Relaxed structures: Co

Films of Co with (111) faces were cut to different thicknesses. Each has the bulk's composition, and bare surfaces. The in-plane lattice was held at the bulk's, and all atoms relaxed.

The (111) surface of Co (Fm-3m), 6.1 Å film, spin-polarized, relaxed in PBE (VASP):
3
Lattice="2.4849 0 0 -1.2425 2.152 0 0 0 17.0626" pbc="T T F"
Co 1.242 0.717 6.534
Co 0 1.435 8.531
Co 0 0 10.529

The (111) surface of Co (Fm-3m), 8.1 Å film, spin-polarized, relaxed in PBE (VASP):
4
Lattice="2.4849 0 0 -1.2425 2.152 0 0 0 19.0938" pbc="T T F"
Co 1.242 0.717 6.545
Co 0 1.435 8.501
Co 0 0 10.593
Co 1.242 0.717 12.549

The (111) surface of Co (Fm-3m), 10.2 Å film, spin-polarized, relaxed in PBE (VASP):
5
Lattice="2.4849 0 0 -1.2425 2.152 0 0 0 21.1251" pbc="T T F"
Co 1.242 0.717 6.535
Co 0 1.435 8.507
Co 0 0 10.563
Co 1.242 0.717 12.618
Co 0 1.435 14.59

The (111) surface of Co (Fm-3m), 12.2 Å film, spin-polarized, relaxed in PBE (VASP):
6
Lattice="2.4849 0 0 -1.2425 2.152 0 0 0 23.1564" pbc="T T F"
Co 1.242 0.717 6.547
Co 0 1.435 8.508
Co 0 0 10.578
Co 1.242 0.717 12.579
Co 0 1.435 14.648
Co 0 0 16.61
